Relaxed structures: Li2TaNbO6

In Li2TaNbO6, one Ta atom in 4 was replaced by Zr or W. All runs used one cell of 40 atoms, in which the atoms and the lattice relaxed.

W substituting for Ta in Li2TaNbO6 (R3), 1 in 4, spin-polarized, relaxed in PBEsol (VASP):
{"group": "R3", "cell": {"a": 10.284, "c": 13.755}, "sites": [["Li", "3a", 0, 0, 0.2273], ["Li", "3a", 0, 0, 0.7197], ["Li", "9b", 0.0006, 0.497, 0.2214], ["Li", "9b", 0.1653, 0.3342, 0.0543], ["Nb", "3a", 0, 0, 0.5022], ["Nb", "9b", 0.0025, 0.5033, 0.5061], ["O", "9b", 0.0224, 0.6728, 0.435], ["O", "9b", 0.0232, 0.1712, 0.4348], ["O", "9b", 0.0246, 0.8584, 0.9327], ["O", "9b", 0.0259, 0.3555, 0.9332], ["O", "9b", 0.146, 0.4739, 0.4341], ["O", "9b", 0.1486, 0.6728, 0.9347], ["O", "9b", 0.1601, 0.1441, 0.602], ["O", "9b", 0.1632, 0.025, 0.0961], ["Ta", "9b", 0.1664, 0.8306, 0.3379], ["W", "3a", 0, 0, 0.0092]]}
